Magnetic moments of V6Ir7Ga8Al8 (I4mm)

The starting structure is that of Hf6Rh7Al16 (Fm-3m), with Hf replaced by V, the Al on one of its sites replaced by Ga, and Rh replaced by Ir.

Method
VASP relaxed the atoms and the lattice in PBE, with PBE PAW potentials (Al, V_pv, Ga_d, Ir), a 520 eV cutoff, Gaussian smearing of 0.1 eV and 4×4×4 k-points along the computed cell's own vectors. The spins are collinear and spin–orbit coupling is left out, so no moment has an orbital part. An atom's moment is the part within a sphere round it, so the atoms' moments needn't add up to the cell's. In a test, such moments on V to Ni lay typically 0.2 to 0.4 μB from measured ordered moments. In a test, a search of spin orders like the one below ended with antiparallel spins for three in four known antiferromagnets, and with parallel ones for seven in eight ferromagnets.

Computing times, on virtual CPUs of a shared Intel Xeon server
Method | k-points | Work | Runs | Total CPU time
PBE (VASP) | 4×4×4 | 1 cell of 29 atoms, relaxed | 14 | 19 h
A total includes any relaxation, mostly from another method's geometry, and further runs for band edges, spin states, other properties or references, whose cells and meshes can differ.

The PBE formation energy is against the pure elements, each relaxed by the same method, and has no fitted corrections. In a test on known compounds, such values lay typically 0.05 eV per atom from measured enthalpies, and over 0.18 in one case of ten. It doesn't show whether the crystal is stable against other compounds.

Structure
The crystal is tetragonal, I4mm (No. 107), with a = 8.549 Å, c = 12.179 Å. These and the sites are of the conventional cell, and the computed one has 29 atoms.

Element | Site | Position | Spin moment in PBE (μB)
Al | 8d | 0, 0.2472, 0.1236 | −0.01
Al | 8d | 0, 0.2461, 0.8754 | −0.01
V | 8c | 0.2686, 0.2686, 0.0016 | 1.82
V | 2a | 0, 0, 0.2649 | 1.83
V | 2a | 0, 0, 0.7211 | −1.88
Ga | 8d | 0, 0.2782, 0.3606 | 0.00
Ga | 8d | 0, 0.2859, 0.6419 | −0.01
Ir | 2a | 0, 0, 0.0001 | −0.07
Ir | 8c | 0.2503, 0.2503, 0.2508 | 0.02
Ir | 4b | 0, 1/2, 0.4990 | 0.09

Results
Property | Method and value
Net spin moment of the 29-atom cell | PBE gives 8.26 μB
Formation energy | PBE gives −0.464 eV/atom
Volume | PBE gives 15.35 Å³ per atom

In PBE the state given has antiparallel spins that don't cancel, and no gap or one of under 0.1 eV. Its spins started with sizes of 2.5 μB on V. The crystal was first relaxed from a start with parallel spins, and two other patterns of signs were then tried at that geometry. The lower lay 42 meV per atom of V below the first state, so it was relaxed in its turn and is the one given. The first had parallel spins, with a net moment of 2.55 μB for this cell. An order that wasn't tried may lie lower. The relaxation kept the symmetry of the atoms and their starting spins. Any distortions of under 0.02 Å were then averaged out. The crystal started in the space group Fm-3m and ended in I4mm. That change may belong to this one state at 0 K, and need not be seen in a sample.